Relaxed structures: In4Al3P5As2

One point defect at a time was put into In4Al3P5As2: As vacancy (next to 3 Al and 1 In); P-on-As antisite (next to 1 Al and 3 In). The perfect cell has 42 atoms. Its lattice was held, and the atoms relaxed.

In4Al3P5As2 (Cm), relaxed in PBEsol (VASP):
{"group": "Cm", "cell": {"a": 7.053, "b": 4.072, "c": 23.424, "beta": 95.76}, "sites": [["Al", "2a", 0.2861, 0, 0.8583], ["Al", "2a", 0.3568, 0.5, 0.5707], ["Al", "2a", 0.4281, 0, 0.2845], ["As", "2a", 0.179, 0, 0.5373], ["As", "2a", 0.3918, 0.5, 0.6756], ["In", "2a", 0.0733, 0.5, 0.7198], ["In", "2a", 0.1415, 0, 0.4243], ["In", "2a", 0.2152, 0.5, 0.1455], ["In", "2a", 0.4993, 0.5, 0.9981], ["P", "2a", 0.0357, 0, 0.1068], ["P", "2a", 0.1098, 0.5, 0.8291], ["P", "2a", 0.2517, 0.5, 0.2552], ["P", "2a", 0.3197, 0, 0.9594], ["P", "2a", 0.4619, 0, 0.3856]]}

A neutral As vacancy (next to 3 Al and 1 In) in In4Al3P5As2 (Cm), 42-atom cell, spin-polarized, relaxed in PBEsol (VASP):
41
Lattice="6.1084 -3.5267 0 6.1084 3.5267 0 -2.0361 1.1756 23.3058" pbc="T T T"
In 4.074 0.001 0.041
In 8.142 0.001 0.018
In 6.108 3.525 0.041
P 2.036 1.18 0.968
P 6.112 1.174 0.982
P 10.176 1.173 0.968
Al 2.035 1.178 3.343
Al 10.178 1.175 3.343
Al 6.11 1.175 3.36
P 2.043 -1.169 4.07
P 6.106 -1.185 4.07
P 4.066 2.355 4.069
In 2.043 -1.166 6.643
In 6.104 -1.186 6.643
In 4.072 2.351 6.641
As 4.102 0.017 7.732
As 8.117 0.016 7.714
As 6.109 3.493 7.732
Al 4.154 0.04 10.198
Al 8.107 0.022 10.172
Al 6.114 3.436 10.198
As 4.083 -2.35 10.864
As 2.04 1.165 10.864
In 6.095 1.183 12.7
In 4.067 -2.347 13.498
In 2.03 1.178 13.498
P 6.103 -1.02 14.165
P 4.195 2.28 14.17
P 8.007 2.278 14.165
Al 6.106 -1.115 16.542
Al 4.12 2.323 16.546
Al 8.091 2.323 16.542
P -0.002 0.035 17.269
P 4.041 -0.016 17.269
P 8.171 -0.015 17.27
In 0 0.013 19.844
In 4.061 -0.006 19.844
In 8.153 -0.005 19.844
P 2.036 1.177 20.796
P 6.107 1.176 20.765
P 10.18 1.175 20.796

A neutral P-on-As antisite (next to 1 Al and 3 In) in In4Al3P5As2 (Cm), 42-atom cell, relaxed in PBEsol (VASP):
42
Lattice="6.1084 -3.5267 0 6.1084 3.5267 0 -2.0361 1.1756 23.3058" pbc="T T T"
In 0 0 0.061
In 4.072 0 0.052
In 8.144 0 0.052
P 4.07 -2.35 0.962
P 2.039 1.177 0.961
P 6.108 1.172 0.961
Al 4.071 -2.35 3.322
Al 2.037 1.177 3.322
Al 6.108 1.174 3.322
P 2.03 -1.172 4.01
P 6.108 -1.182 4.011
P 4.078 2.355 4.011
In 6.108 -1.228 6.563
In 1.991 -1.15 6.563
In 4.118 2.377 6.563
P 0 0 7.557
As 4.072 0 7.556
As 8.145 0 7.556
Al 0 0 9.928
Al 4.073 0 9.998
Al 8.145 0 9.998
As 4.082 -2.357 10.76
As 2.027 1.17 10.759
As 6.109 1.186 10.759
In 4.079 -2.355 13.397
In 2.03 1.172 13.396
In 6.108 1.183 13.396
P 2.04 -1.178 14.304
P 6.108 -1.17 14.305
P 4.067 2.348 14.305
Al 2.037 -1.176 16.665
Al 6.109 -1.174 16.666
Al 4.071 2.35 16.666
P 0 0 17.352
P 4.073 -0.001 17.356
P 8.145 0 17.356
In -0.001 0.001 19.912
In 4.072 -0.001 19.914
In 8.146 0.001 19.914
P 4.073 -2.351 20.828
P 2.036 1.175 20.821
P 6.108 1.176 20.821
